Crystal record: KLaHfPbO6 (F-43m)

KLaHfPbO6 was modelled from KLaHfSnO6 (F-43m) by replacing Sn by Pb.

How was it computed?
The geometry is from PBEsol (GPAW, 800 eV cutoff) under symmetry constraints. Single-point runs followed with r2SCAN (VASP). Values from the machine-learned potential MACE-MPA-0 follow a separate relaxation.

Computing times, on virtual CPUs of a shared server
Method | k-points | One run
PBEsol (GPAW) | 7×7×7 | 3.1 min on 2 CPUs
r2SCAN (VASP) | 7×7×7 | not given
HSE06@PBE (GPAW) | 4×4×4 | 5.9 min on 4 CPUs
MACE-MPA-0 | n/a | under 1 s on 1 CPU
One run is the wall time to compute the 10-atom cell from scratch, at fixed geometry with those k-points, plus any analysis of its bands, orbitals and charges, which differs between methods.

A machine-learned potential finds that this structure, once disturbed, distorts and gains at least 128 meV per atom. Spin-orbit coupling is left out of the properties listed below, though the crystal holds Pb.

Where are the atoms?
data_KLaHfPbO6
_symmetry_space_group_name_H-M 'F-43m'
_symmetry_Int_Tables_number 216
_cell_length_a 8.298
_cell_length_b 8.298
_cell_length_c 8.298
_cell_angle_alpha 90
_cell_angle_beta 90
_cell_angle_gamma 90
loop_
_atom_site_label
_atom_site_fract_x
_atom_site_fract_y
_atom_site_fract_z
O1 0 0 0.2458
K1 0.25 0.25 0.25
Pb1 0 0 0.5
La1 0.25 0.25 0.75
Hf1 0 0 0

Hf has 6 O at 2.04 Å; Pb has 6 O at 2.11 Å.

What is known of its stability?
At 0 K, MACE-MPA-0 finds it unstable, with imaginary vibration at the zone centre (down to 247i cm⁻¹).

What does the calculation predict?
Property | PBEsol | MACE-MPA-0 | r2SCAN
Band gap (eV) | 2.76 | n/a | 3.26
Formation energy (eV/atom) | −2.364 | −2.475 | n/a
Volume per atom (Å³) | 14.28 | 14.70 | n/a

In PBEsol the gap is direct; the valence edge is mainly O p.